Relaxed structures: Pb5S3Te2

Biaxial strain was applied to Pb5S3Te2 in the (0001) plane. Positive strain is tensile. Indices refer to the conventional cell of the ordered crystal (R-3m). On the cubic axes of the simpler crystal in which S and Te aren't told apart, (0001) is of the type {111}. The atoms and the rest of the lattice relaxed, so that the only stress is the imposed one.

Pb5S3Te2 (R-3m), -1.6% biaxial strain in the (0001) plane, relaxed in PBEsol (VASP):
{"group": "R-3m", "cell": {"a": 4.255, "c": 53.834}, "sites": [["Pb", "3a", 0, 0, 0], ["Pb", "6c", 0, 0, 0.1972], ["Pb", "6c", 0, 0, 0.3946], ["S", "3b", 0, 0, 0.5], ["S", "6c", 0, 0, 0.3025], ["Te", "6c", 0, 0, 0.0988]]}

Pb5S3Te2 (R-3m), -0.8% biaxial strain in the (0001) plane, relaxed in PBEsol (VASP):
{"group": "R-3m", "cell": {"a": 4.29, "c": 53.368}, "sites": [["Pb", "3a", 0, 0, 0], ["Pb", "6c", 0, 0, 0.1972], ["Pb", "6c", 0, 0, 0.3946], ["S", "3b", 0, 0, 0.5], ["S", "6c", 0, 0, 0.3025], ["Te", "6c", 0, 0, 0.0987]]}

Pb5S3Te2 (R-3m), +0.8% biaxial strain in the (0001) plane, relaxed in PBEsol (VASP):
{"group": "R-3m", "cell": {"a": 4.359, "c": 52.428}, "sites": [["Pb", "3a", 0, 0, 0], ["Pb", "6c", 0, 0, 0.1971], ["Pb", "6c", 0, 0, 0.3944], ["S", "3b", 0, 0, 0.5], ["S", "6c", 0, 0, 0.3026], ["Te", "6c", 0, 0, 0.0987]]}

Pb5S3Te2 (R-3m), +1.6% biaxial strain in the (0001) plane, relaxed in PBEsol (VASP):
{"group": "R-3m", "cell": {"a": 4.394, "c": 51.954}, "sites": [["Pb", "3a", 0, 0, 0], ["Pb", "6c", 0, 0, 0.197], ["Pb", "6c", 0, 0, 0.3944], ["S", "3b", 0, 0, 0.5], ["S", "6c", 0, 0, 0.3026], ["Te", "6c", 0, 0, 0.0987]]}

Pb5S3Te2 (R-3m), +1.6% biaxial strain in the (0001) plane, other dimensions held, relaxed in PBEsol (VASP):
{"group": "R-3m", "cell": {"a": 4.394, "c": 52.898}, "sites": [["Pb", "3a", 0, 0, 0], ["Pb", "6c", 0, 0, 0.1971], ["Pb", "6c", 0, 0, 0.3945], ["S", "3b", 0, 0, 0.5], ["S", "6c", 0, 0, 0.3025], ["Te", "6c", 0, 0, 0.0987]]}
